Computed properties of LiNa2BiBr6 (R3)

This crystal was modelled from KNa2BiBr6 (R3) by replacing K by Li.

Method
Our DFT code relaxed the cell in r2SCAN, with our DFT code's soft PAW datasets, plane waves to 500 eV, Gaussian smearing of 0.02 eV. That geometry also served for the hybrid HSE06 (VASP). A copy was also relaxed with PBEsol (our DFT code).

Computing times, on virtual CPUs of a shared AMD EPYC server
Method | k-points | One run
r2SCAN (our DFT code) | 4×4×4 | 63 s on 1 CPU
PBEsol (our DFT code) | 4×4×4 | 40 s on 1 CPU
r2SCAN+D3(BJ)-ATM (our DFT code) | 4×4×4 | 93 s on 1 CPU
TASK (VASP) | 4×4×4 | not given
HSE06 (VASP) | 2×2×2 | not given
DD-PBE0 (VASP) | 2×2×2 | not given
One run is the wall time to compute the 10-atom cell from scratch, at fixed geometry with those k-points, plus any analysis of its bands, orbitals and charges, which differs between methods. One run of DD-PBE0 (VASP) leaves out the run for its permittivity.

An atom moved by 2.6 Å as the cell relaxed, so its bonds may not be those that it was built with. Spin-orbit coupling is left out of the properties listed below, though the crystal holds Bi. The formation energy's elemental references include the Br2 molecule.

Properties
Property | r2SCAN | HSE06 | PBEsol
Band gap (eV) | 3.84 | 4.31 | 3.40
Formation energy (eV/atom) | −1.509 | n/a | −1.360
Volume per atom (Å³) | 31.30 | n/a | 30.97
Mean static permittivity | 9.1 | n/a | 8.4
Bulk modulus (GPa) | n/a | n/a | 11
Harmonic-mean electron mass (m_e) | 1.105 | n/a | 0.938

In r2SCAN the gap is indirect; the valence edge is mainly Br p; the conduction edge is mainly Bi p and Br p. Local-orbital PBEsol in the program CP2K has no result, as its relaxation didn't settle in 14 steps.

Stability
At 0 K, r2SCAN finds no imaginary vibration at the zone centre.

Structure
The crystal is trigonal (R3). Its primitive cell in extended XYZ format, in Å:
10
Lattice="3.5749 -2.064 -7.071 -3.5749 -2.064 -7.071 0 4.128 -7.071" pbc="T T T"
Na 0 0 -16.69
Na 0 0 -6.158
Li 0 0 -2.493
Br -1.304 -2.116 -11.345
Br 2.485 -0.071 -11.345
Br -1.181 2.187 -11.345
Br 1.032 2.028 -8.133
Br -2.272 -0.12 -8.133
Br 1.24 -1.908 -8.133
Bi 0 0 -9.912